Relaxed structures: CaN2

In CaN2, every Ca atom was replaced by Mg or Sr. Each began in the structure of CaN2, and the atoms and the lattice relaxed within its symmetry.

CaN2 (I4/mmm), relaxed in PBEsol (Quantum ESPRESSO):
{"group": "I4/mmm", "cell": {"a": 3.545, "c": 5.902}, "sites": [["Ca", "2a", 0, 0, 0], ["N", "4e", 0, 0, 0.3939]]}

CaN2 (I4/mmm), relaxed in PBE+D3(BJ) (VASP):
{"group": "I4/mmm", "cell": {"a": 3.559, "c": 5.932}, "sites": [["Ca", "2a", 0, 0, 0], ["N", "4e", 0, 0, 0.3941]]}

CaN2 (I4/mmm), relaxed in rev-vdW-DF2 (CP2K):
{"group": "I4/mmm", "cell": {"a": 3.576, "c": 5.981}, "sites": [["Ca", "2a", 0, 0, 0], ["N", "4e", 0, 0, 0.3938]]}

MgN2 (I4/mmm), unstable to distortion according to a learned potential, relaxed in PBEsol (Quantum ESPRESSO):
{"group": "I4/mmm", "cell": {"a": 3.287, "c": 5.438}, "sites": [["Mg", "2a", 0, 0, 0], ["N", "4e", 0, 0, 0.3816]]}

MgN2 (I4/mmm), unstable to distortion according to a learned potential, relaxed in PBE+D3(BJ) (VASP):
{"group": "I4/mmm", "cell": {"a": 3.269, "c": 5.449}, "sites": [["Mg", "2a", 0, 0, 0], ["N", "4e", 0, 0, 0.3816]]}

MgN2 (I4/mmm), unstable to distortion according to a learned potential, relaxed in r2SCAN (VASP):
{"group": "I4/mmm", "cell": {"a": 3.277, "c": 5.446}, "sites": [["Mg", "2a", 0, 0, 0], ["N", "4e", 0, 0, 0.3819]]}

MgN2 (I4/mmm), unstable to distortion according to a learned potential, relaxed in rev-vdW-DF2 (CP2K):
{"group": "I4/mmm", "cell": {"a": 3.307, "c": 5.556}, "sites": [["Mg", "2a", 0, 0, 0], ["N", "4e", 0, 0, 0.3823]]}

SrN2 (I4/mmm), relaxed in PBEsol (Quantum ESPRESSO):
{"group": "I4/mmm", "cell": {"a": 3.769, "c": 6.217}, "sites": [["N", "4e", 0, 0, 0.3995], ["Sr", "2a", 0, 0, 0]]}

SrN2 (I4/mmm), relaxed in PBE+D3(BJ) (VASP):
{"group": "I4/mmm", "cell": {"a": 3.802, "c": 6.264}, "sites": [["N", "4e", 0, 0, 0.4], ["Sr", "2a", 0, 0, 0]]}

SrN2 (I4/mmm), relaxed in rev-vdW-DF2 (CP2K):
{"group": "I4/mmm", "cell": {"a": 3.812, "c": 6.317}, "sites": [["N", "4e", 0, 0, 0.3996], ["Sr", "2a", 0, 0, 0]]}

SrN2 (I4/mmm), held on the lattice of CaN2, relaxed in PBEsol (Quantum ESPRESSO):
{"group": "I4/mmm", "cell": {"a": 3.546, "c": 5.902}, "sites": [["N", "4e", 0, 0, 0.3952], ["Sr", "2a", 0, 0, 0]]}

SrN2 (I4/mmm), held on the lattice of CaN2, relaxed in PBE+D3(BJ) (VASP):
{"group": "I4/mmm", "cell": {"a": 3.559, "c": 5.932}, "sites": [["N", "4e", 0, 0, 0.3955], ["Sr", "2a", 0, 0, 0]]}

SrN2 (I4/mmm), held on the lattice of CaN2, relaxed in r2SCAN (VASP):
{"group": "I4/mmm", "cell": {"a": 3.578, "c": 5.968}, "sites": [["N", "4e", 0, 0, 0.3963], ["Sr", "2a", 0, 0, 0]]}

SrN2 (I4/mmm), held on the lattice of CaN2, relaxed in rev-vdW-DF2 (CP2K):
{"group": "I4/mmm", "cell": {"a": 3.576, "c": 5.981}, "sites": [["N", "4e", 0, 0, 0.3953], ["Sr", "2a", 0, 0, 0]]}
